Relaxed structures: CsBiSTe

In CsBiSTe, every Cs atom was replaced by K or Rb. Each began in the structure of CsBiSTe, and the atoms and the lattice relaxed within its symmetry.

CsBiSTe (R3m), relaxed in vdW-DF3-opt2 (Quantum ESPRESSO):
{"group": "R3m", "cell": {"a": 4.372, "c": 25.354}, "sites": [["Bi", "3a", 0, 0, 0.5181], ["Cs", "3a", 0, 0, 0.9998], ["S", "3a", 0, 0, 0.2429], ["Te", "3a", 0, 0, 0.779]]}

CsBiSTe (R3m), relaxed in LDA (SIESTA):
{"group": "R3m", "cell": {"a": 4.334, "c": 24.88}, "sites": [["Bi", "3a", 0, 0, 0.4818], ["Cs", "3a", 0, 0, 0.0004], ["S", "3a", 0, 0, 0.7562], ["Te", "3a", 0, 0, 0.2218]]}

KBiSTe (R3m), relaxed in vdW-DF3-opt2 (Quantum ESPRESSO):
{"group": "R3m", "cell": {"a": 4.315, "c": 23.281}, "sites": [["Bi", "3a", 0, 0, 0.4812], ["K", "3a", 0, 0, 0.0011], ["S", "3a", 0, 0, 0.75], ["Te", "3a", 0, 0, 0.2278]]}

RbBiSTe (R3m), relaxed in vdW-DF3-opt2 (Quantum ESPRESSO):
{"group": "R3m", "cell": {"a": 4.349, "c": 24.232}, "sites": [["Bi", "3a", 0, 0, 0.5185], ["Rb", "3a", 0, 0, 0.9994], ["S", "3a", 0, 0, 0.2464], ["Te", "3a", 0, 0, 0.7756]]}

RbBiSTe (R3m), relaxed in LDA (SIESTA):
{"group": "R3m", "cell": {"a": 4.307, "c": 23.847}, "sites": [["Bi", "3a", 0, 0, 0.5185], ["Rb", "3a", 0, 0, 0.9994], ["S", "3a", 0, 0, 0.2472], ["Te", "3a", 0, 0, 0.7748]]}

RbBiSTe (R3m), held on the lattice of CsBiSTe, relaxed in PBEsol (our DFT code):
{"group": "R3m", "cell": {"a": 4.343, "c": 25.218}, "sites": [["Bi", "3a", 0, 0, 0.4814], ["Rb", "3a", 0, 0, 0.0018], ["S", "3a", 0, 0, 0.7556], ["Te", "3a", 0, 0, 0.2213]]}

RbBiSTe (R3m), held on the lattice of CsBiSTe, relaxed in vdW-DF3-opt2 (Quantum ESPRESSO):
{"group": "R3m", "cell": {"a": 4.372, "c": 25.356}, "sites": [["Bi", "3a", 0, 0, 0.4815], ["Rb", "3a", 0, 0, 0.0017], ["S", "3a", 0, 0, 0.7549], ["Te", "3a", 0, 0, 0.222]]}

RbBiSTe (R3m), held on the lattice of CsBiSTe, relaxed in r2SCAN (our DFT code):
{"group": "R3m", "cell": {"a": 4.398, "c": 25.634}, "sites": [["Bi", "3a", 0, 0, 0.5183], ["Rb", "3a", 0, 0, 0.998], ["S", "3a", 0, 0, 0.244], ["Te", "3a", 0, 0, 0.7796]]}

RbBiSTe (R3m), held on the lattice of CsBiSTe, relaxed in LDA (SIESTA):
{"group": "R3m", "cell": {"a": 4.334, "c": 24.881}, "sites": [["Bi", "3a", 0, 0, 0.5185], ["Rb", "3a", 0, 0, 0.9982], ["S", "3a", 0, 0, 0.2458], ["Te", "3a", 0, 0, 0.7773]]}
